Relaxed structures: HfNBr

In HfNBr, every Hf atom was replaced by Ti or Zr. Each began in the structure of HfNBr, and the atoms and the lattice relaxed within its symmetry.

HfNBr (Pmmn), relaxed in r2SCAN+D3(BJ) (VASP):
{"group": "Pmmn", "origin": 2, "cell": {"a": 3.55, "b": 4.089, "c": 8.641}, "sites": [["Br", "2b", 0.25, 0.75, 0.3384], ["Hf", "2a", 0.25, 0.25, 0.9007], ["N", "2b", 0.25, 0.75, 0.9648]]}

HfNBr (Pmmn), relaxed in rev-vdW-DF2 (Quantum ESPRESSO):
{"group": "Pmmn", "origin": 2, "cell": {"a": 3.569, "b": 4.116, "c": 8.712}, "sites": [["Br", "2b", 0.25, 0.75, 0.3378], ["Hf", "2a", 0.25, 0.25, 0.9009], ["N", "2b", 0.25, 0.75, 0.9644]]}

HfNBr (Pmmn), relaxed in LDA (VASP):
{"group": "Pmmn", "origin": 2, "cell": {"a": 3.513, "b": 4.061, "c": 8.417}, "sites": [["Br", "2b", 0.25, 0.75, 0.3443], ["Hf", "2a", 0.25, 0.25, 0.8989], ["N", "2b", 0.25, 0.75, 0.964]]}

HfNBr (Pmmn), relaxed in HSE06+D3(BJ) (VASP):
{"group": "Pmmn", "origin": 2, "cell": {"a": 3.526, "b": 4.063, "c": 8.442}, "sites": [["Br", "2b", 0.25, 0.75, 0.345], ["Hf", "2a", 0.25, 0.25, 0.8983], ["N", "2b", 0.25, 0.75, 0.9642]]}

TiNBr (Pmmn), relaxed in r2SCAN+D3(BJ) (VASP):
{"group": "Pmmn", "origin": 2, "cell": {"a": 3.353, "b": 3.919, "c": 8.301}, "sites": [["Br", "2b", 0.25, 0.75, 0.3293], ["N", "2b", 0.25, 0.75, 0.9583], ["Ti", "2a", 0.25, 0.25, 0.9091]]}

TiNBr (Pmmn), relaxed in rev-vdW-DF2 (Quantum ESPRESSO):
{"group": "Pmmn", "origin": 2, "cell": {"a": 3.36, "b": 3.934, "c": 8.367}, "sites": [["Br", "2b", 0.25, 0.75, 0.3269], ["N", "2b", 0.25, 0.75, 0.9576], ["Ti", "2a", 0.25, 0.25, 0.9108]]}

TiNBr (Pmmn), relaxed in LDA (VASP):
{"group": "Pmmn", "origin": 2, "cell": {"a": 3.309, "b": 3.888, "c": 8.072}, "sites": [["Br", "2b", 0.25, 0.75, 0.3337], ["N", "2b", 0.25, 0.75, 0.9561], ["Ti", "2a", 0.25, 0.25, 0.909]]}

TiNBr (Pmmn), relaxed in HSE06+D3(BJ) (VASP):
{"group": "Pmmn", "origin": 2, "cell": {"a": 3.314, "b": 3.88, "c": 8.129}, "sites": [["Br", "2b", 0.25, 0.75, 0.3339], ["N", "2b", 0.25, 0.75, 0.9578], ["Ti", "2a", 0.25, 0.25, 0.9076]]}

ZrNBr (Pmmn), relaxed in r2SCAN+D3(BJ) (VASP):
{"group": "Pmmn", "origin": 2, "cell": {"a": 3.611, "b": 4.104, "c": 8.699}, "sites": [["Br", "2b", 0.25, 0.75, 0.3414], ["N", "2b", 0.25, 0.75, 0.9681], ["Zr", "2a", 0.25, 0.25, 0.8981]]}

ZrNBr (Pmmn), relaxed in rev-vdW-DF2 (Quantum ESPRESSO):
{"group": "Pmmn", "origin": 2, "cell": {"a": 3.612, "b": 4.118, "c": 8.752}, "sites": [["Br", "2b", 0.25, 0.75, 0.3397], ["N", "2b", 0.25, 0.75, 0.9674], ["Zr", "2a", 0.25, 0.25, 0.8992]]}

ZrNBr (Pmmn), relaxed in LDA (VASP):
{"group": "Pmmn", "origin": 2, "cell": {"a": 3.568, "b": 4.073, "c": 8.464}, "sites": [["Br", "2b", 0.25, 0.75, 0.3471], ["N", "2b", 0.25, 0.75, 0.9671], ["Zr", "2a", 0.25, 0.25, 0.8965]]}

ZrNBr (Pmmn), relaxed in HSE06+D3(BJ) (VASP):
{"group": "Pmmn", "origin": 2, "cell": {"a": 3.579, "b": 4.068, "c": 8.502}, "sites": [["Br", "2b", 0.25, 0.75, 0.3471], ["N", "2b", 0.25, 0.75, 0.9675], ["Zr", "2a", 0.25, 0.25, 0.8961]]}

TiNBr (Pmmn), held on the lattice of HfNBr, relaxed in r2SCAN+D3(BJ) (VASP):
{"group": "Pmmn", "origin": 2, "cell": {"a": 3.549, "b": 4.09, "c": 8.63}, "sites": [["Br", "2b", 0.25, 0.75, 0.3079], ["N", "2b", 0.25, 0.75, 0.9628], ["Ti", "2a", 0.25, 0.25, 0.9209]]}

TiNBr (Pmmn), held on the lattice of HfNBr, relaxed in rev-vdW-DF2 (Quantum ESPRESSO):
{"group": "Pmmn", "origin": 2, "cell": {"a": 3.569, "b": 4.116, "c": 8.712}, "sites": [["Br", "2b", 0.25, 0.75, 0.3042], ["N", "2b", 0.25, 0.75, 0.9625], ["Ti", "2a", 0.25, 0.25, 0.9235]]}

TiNBr (Pmmn), held on the lattice of HfNBr, relaxed in LDA (VASP):
{"group": "Pmmn", "origin": 2, "cell": {"a": 3.513, "b": 4.061, "c": 8.417}, "sites": [["Br", "2b", 0.25, 0.75, 0.3093], ["N", "2b", 0.25, 0.75, 0.9615], ["Ti", "2a", 0.25, 0.25, 0.9223]]}

TiNBr (Pmmn), held on the lattice of HfNBr, relaxed in HSE06+D3(BJ) (VASP):
{"group": "Pmmn", "origin": 2, "cell": {"a": 3.526, "b": 4.063, "c": 8.444}, "sites": [["Br", "2b", 0.25, 0.75, 0.3122], ["N", "2b", 0.25, 0.75, 0.9627], ["Ti", "2a", 0.25, 0.25, 0.92]]}
